Relaxed structures: NbN

In NbN, one Nb atom in 18 was replaced by Ru or Pt. All runs used one cell of 36 atoms, in which the atoms and the lattice relaxed.

Ru substituting for Nb in NbN (P-6m2), 1 in 18, relaxed in r2SCAN (our DFT code):
36
Lattice="4.4184 2.5694 -5.7316 4.4184 -2.5694 5.7316 0 -5.1381 -5.7313" pbc="T T T"
Nb 4.419 -2.539 -8.663
N 2.942 -3.418 -7.178
N 5.895 -3.418 -7.178
N 4.419 -0.87 -7.184
Nb 4.419 -2.581 -5.75
Ru 4.419 2.243 -5.739
N 2.935 -3.423 -4.321
N 5.903 -3.423 -4.321
N 4.419 -0.868 -4.302
Nb 2.949 -5.115 -2.879
Nb 5.889 -5.115 -2.879
Nb 1.469 -2.552 -2.869
Nb 4.419 -2.556 -2.869
Nb 7.369 -2.552 -2.869
Nb 2.949 0.005 -2.873
Nb 5.889 0.005 -2.873
N 4.419 -5.862 -1.519
N 2.939 -3.424 -1.418
N 5.899 -3.424 -1.418
N 1.504 -0.88 -1.445
N 7.334 -0.88 -1.445
N 4.419 -0.837 -1.417
Nb 2.982 -5.154 -0.01
Nb 5.855 -5.154 -0.01
Nb 1.488 -2.583 -0.004
Nb 4.419 -2.568 0.005
Nb 7.35 -2.583 -0.004
Nb 2.921 -0.015 -0.01
Nb 5.917 -0.015 -0.01
N 2.945 -3.416 1.43
N 5.892 -3.416 1.43
N 1.508 -0.886 1.426
N 7.33 -0.886 1.426
N 4.419 -0.838 1.413
N 4.419 -5.862 1.498
Nb 4.419 -2.53 2.912

Ru substituting for Nb in NbN (P-6m2), 1 in 18, relaxed in PBEsol (our DFT code):
36
Lattice="4.3918 2.5509 -5.6939 4.3918 -2.5509 5.6939 0 -5.1031 -5.6945" pbc="T T T"
Nb 4.392 -2.526 -8.601
N 2.928 -3.394 -7.134
N 5.856 -3.394 -7.134
N 4.392 -0.865 -7.136
Nb 4.392 -2.562 -5.711
Ru 4.392 2.26 -5.704
N 2.92 -3.399 -4.291
N 5.864 -3.399 -4.291
N 4.392 -0.863 -4.273
Nb 2.93 -5.083 -2.861
Nb 5.854 -5.083 -2.861
Nb 2.932 0.004 -2.854
Nb 5.852 0.004 -2.854
Nb 1.461 -2.537 -2.85
Nb 4.392 -2.54 -2.849
Nb 7.324 -2.537 -2.85
N 4.392 -5.828 -1.507
N 2.921 -3.403 -1.409
N 5.863 -3.403 -1.409
N 1.488 -0.871 -1.434
N 7.297 -0.871 -1.434
N 4.392 -0.833 -1.409
Nb 2.963 -5.124 -0.01
Nb 5.822 -5.124 -0.01
Nb 1.475 -2.564 -0.004
Nb 4.392 -2.551 0.003
Nb 7.31 -2.564 -0.004
Nb 2.902 -0.011 -0.01
Nb 5.883 -0.011 -0.01
N 2.928 -3.394 1.42
N 5.857 -3.394 1.42
N 1.493 -0.878 1.414
N 7.292 -0.878 1.414
N 4.392 -0.835 1.404
N 4.392 -5.826 1.488
Nb 4.392 -2.516 2.885

Ru substituting for Nb in NbN (P-6m2), 1 in 18, relaxed in SOGGA (VASP):
36
Lattice="4.3784 2.5419 -5.6791 4.3784 -2.5419 5.6791 0 -5.0859 -5.68" pbc="T T T"
Nb 4.379 -2.518 -8.578
N 2.92 -3.382 -7.116
N 5.838 -3.382 -7.116
N 4.379 -0.862 -7.117
Nb 4.379 -2.554 -5.696
Ru 4.379 2.263 -5.69
N 2.912 -3.387 -4.279
N 5.846 -3.387 -4.279
N 4.379 -0.86 -4.263
Nb 2.921 -5.067 -2.853
Nb 5.836 -5.067 -2.853
Nb 1.456 -2.529 -2.842
Nb 4.379 -2.532 -2.841
Nb 7.302 -2.529 -2.842
Nb 2.924 0.003 -2.847
Nb 5.834 0.003 -2.847
N 4.379 -5.811 -1.501
N 2.913 -3.392 -1.405
N 5.845 -3.392 -1.405
N 1.482 -0.867 -1.431
N 7.275 -0.867 -1.431
N 4.379 -0.83 -1.406
Nb 2.953 -5.107 -0.01
Nb 5.805 -5.107 -0.01
Nb 1.469 -2.554 -0.004
Nb 7.288 -2.554 -0.004
Nb 4.379 -2.543 0.003
Nb 2.893 -0.01 -0.01
Nb 5.865 -0.01 -0.01
N 2.919 -3.383 1.416
N 5.839 -3.383 1.416
N 1.487 -0.874 1.41
N 7.271 -0.874 1.41
N 4.379 -0.832 1.401
N 4.379 -5.808 1.482
Nb 4.379 -2.508 2.875

Ru substituting for Nb in NbN (P-6m2), 1 in 18, relaxed in r2SCAN+SOC (our DFT code):
36
Lattice="4.4181 2.5692 -5.7319 4.4181 -2.5692 5.7319 0 -5.1381 -5.7318" pbc="T T T"
Nb 4.419 -2.539 -8.663
N 2.942 -3.418 -7.179
N 5.895 -3.418 -7.179
N 4.419 -0.87 -7.185
Nb 4.419 -2.581 -5.75
Ru 4.419 2.242 -5.741
N 2.935 -3.423 -4.322
N 5.903 -3.423 -4.322
N 4.419 -0.868 -4.302
Nb 2.949 -5.114 -2.879
Nb 5.888 -5.114 -2.879
Nb 1.469 -2.552 -2.869
Nb 4.419 -2.556 -2.869
Nb 7.368 -2.552 -2.869
Nb 2.948 0.005 -2.873
Nb 5.889 0.005 -2.873
N 4.419 -5.86 -1.518
N 2.939 -3.424 -1.417
N 5.898 -3.424 -1.417
N 1.504 -0.881 -1.445
N 7.333 -0.881 -1.445
N 4.419 -0.837 -1.417
Nb 2.982 -5.153 -0.01
Nb 5.855 -5.153 -0.01
Nb 1.488 -2.584 -0.004
Nb 4.419 -2.567 0.005
Nb 7.349 -2.584 -0.004
Nb 2.921 -0.015 -0.01
Nb 5.917 -0.015 -0.01
N 2.945 -3.416 1.43
N 5.892 -3.416 1.43
N 1.509 -0.887 1.426
N 7.328 -0.887 1.426
N 4.419 -0.839 1.413
N 4.419 -5.859 1.499
Nb 4.419 -2.529 2.912

Ru substituting for Nb in NbN (P-6m2), 1 in 18, relaxed in HSE06 (our DFT code):
36
Lattice="4.3905 2.5544 -5.6953 4.3905 -2.5544 5.6953 0 -5.1058 -5.694" pbc="T T T"
Nb 4.391 -2.522 -8.609
N 2.923 -3.396 -7.132
N 5.859 -3.396 -7.132
N 4.391 -0.864 -7.138
Nb 4.391 -2.565 -5.714
Ru 4.391 2.22 -5.701
N 2.916 -3.401 -4.294
N 5.866 -3.401 -4.294
N 4.391 -0.863 -4.275
Nb 2.93 -5.081 -2.861
Nb 5.852 -5.081 -2.861
Nb 4.391 -2.539 -2.85
Nb 2.929 0.005 -2.854
Nb 5.853 0.005 -2.854
Nb 1.46 -2.534 -2.85
Nb 7.322 -2.534 -2.85
N 4.391 -5.82 -1.51
N 2.921 -3.402 -1.409
N 5.861 -3.402 -1.409
N 1.499 -0.876 -1.436
N 7.283 -0.876 -1.436
N 4.391 -0.832 -1.407
Nb 2.965 -5.121 -0.009
Nb 5.817 -5.121 -0.009
Nb 1.48 -2.568 -0.003
Nb 4.391 -2.551 0.006
Nb 7.302 -2.568 -0.003
Nb 2.901 -0.018 -0.01
Nb 5.881 -0.018 -0.01
N 2.928 -3.395 1.422
N 5.854 -3.395 1.422
N 1.503 -0.883 1.419
N 7.279 -0.883 1.419
N 4.391 -0.832 1.404
N 4.391 -5.822 1.488
Nb 4.391 -2.514 2.896

Pt substituting for Nb in NbN (P-6m2), 1 in 18, relaxed in r2SCAN (our DFT code):
{"group": "R3m", "cell": {"a": 8.882, "c": 17.252}, "sites": [["N", "9b", 0.0906, 0.5453, 0.5775], ["N", "9b", 0.0915, 0.5457, 0.7533], ["N", "9b", 0.1093, 0.5547, 0.0811], ["N", "9b", 0.1099, 0.555, 0.9171], ["N", "9b", 0.1106, 0.5553, 0.2506], ["N", "9b", 0.1109, 0.5555, 0.4165], ["Nb", "3a", 0, 0, 0.1656], ["Nb", "3a", 0, 0, 0.3329], ["Nb", "3a", 0, 0, 0.4995], ["Nb", "3a", 0, 0, 0.6676], ["Nb", "3a", 0, 0, 0.8395], ["Nb", "18c", 0.0009, 0.3372, 0.666], ["Nb", "18c", 0.001, 0.3338, 0.1662], ["Pt", "3a", 0, 0, 0.0138]]}

Pt substituting for Nb in NbN (P-6m2), 1 in 18, relaxed in PBEsol (our DFT code):
{"group": "R3m", "cell": {"a": 8.826, "c": 17.138}, "sites": [["N", "9b", 0.0906, 0.5453, 0.5776], ["N", "9b", 0.0923, 0.5461, 0.7534], ["N", "9b", 0.1094, 0.5547, 0.0812], ["N", "9b", 0.1101, 0.5551, 0.917], ["N", "9b", 0.111, 0.2219, 0.75], ["N", "9b", 0.1111, 0.2222, 0.5838], ["Nb", "3a", 0, 0, 0.1657], ["Nb", "3a", 0, 0, 0.3329], ["Nb", "3a", 0, 0, 0.4994], ["Nb", "3a", 0, 0, 0.6676], ["Nb", "3a", 0, 0, 0.8394], ["Nb", "18c", 0.0011, 0.3339, 0.1662], ["Nb", "18c", 0.0015, 0.3373, 0.666], ["Pt", "3a", 0, 0, 0.013]]}

Pt substituting for Nb in NbN (P-6m2), 1 in 18, relaxed in SOGGA (VASP):
{"group": "R3m", "cell": {"a": 8.797, "c": 17.094}, "sites": [["N", "9b", 0.0907, 0.5454, 0.5777], ["N", "9b", 0.0927, 0.5463, 0.7534], ["N", "9b", 0.1094, 0.5547, 0.0812], ["N", "9b", 0.1101, 0.5551, 0.917], ["N", "9b", 0.1109, 0.2218, 0.7501], ["N", "9b", 0.111, 0.2221, 0.5837], ["Nb", "3a", 0, 0, 0.1658], ["Nb", "3a", 0, 0, 0.3329], ["Nb", "3a", 0, 0, 0.4993], ["Nb", "3a", 0, 0, 0.6675], ["Nb", "3a", 0, 0, 0.8394], ["Nb", "18c", 0.0011, 0.3339, 0.1662], ["Nb", "18c", 0.0016, 0.3373, 0.666], ["Pt", "3a", 0, 0, 0.0129]]}

Pt substituting for Nb in NbN (P-6m2), 1 in 18, relaxed in r2SCAN+SOC (our DFT code):
{"group": "R3m", "cell": {"a": 8.88, "c": 17.255}, "sites": [["N", "9b", 0.0908, 0.5454, 0.5775], ["N", "9b", 0.092, 0.546, 0.7532], ["N", "9b", 0.1093, 0.5547, 0.0812], ["N", "9b", 0.11, 0.555, 0.9171], ["N", "9b", 0.1106, 0.5553, 0.2506], ["N", "9b", 0.1109, 0.5555, 0.4165], ["Nb", "3a", 0, 0, 0.1657], ["Nb", "3a", 0, 0, 0.3329], ["Nb", "3a", 0, 0, 0.4995], ["Nb", "3a", 0, 0, 0.6675], ["Nb", "3a", 0, 0, 0.8393], ["Nb", "18c", 0.0009, 0.3371, 0.6659], ["Nb", "18c", 0.001, 0.3337, 0.1662], ["Pt", "3a", 0, 0, 0.0139]]}

Pt substituting for Nb in NbN (P-6m2), 1 in 18, relaxed in HSE06 (our DFT code):
{"group": "R3m", "cell": {"a": 8.826, "c": 17.141}, "sites": [["N", "9b", 0.0902, 0.5451, 0.5777], ["N", "9b", 0.0916, 0.5458, 0.7531], ["N", "9b", 0.1093, 0.5547, 0.0812], ["N", "9b", 0.1099, 0.555, 0.9171], ["N", "9b", 0.1107, 0.5553, 0.2506], ["N", "9b", 0.1109, 0.5555, 0.4165], ["Nb", "3a", 0, 0, 0.1656], ["Nb", "3a", 0, 0, 0.3329], ["Nb", "3a", 0, 0, 0.4994], ["Nb", "3a", 0, 0, 0.6676], ["Nb", "3a", 0, 0, 0.8396], ["Nb", "18c", 0.0008, 0.3372, 0.666], ["Nb", "18c", 0.001, 0.3336, 0.1662], ["Pt", "3a", 0, 0, 0.0137]]}
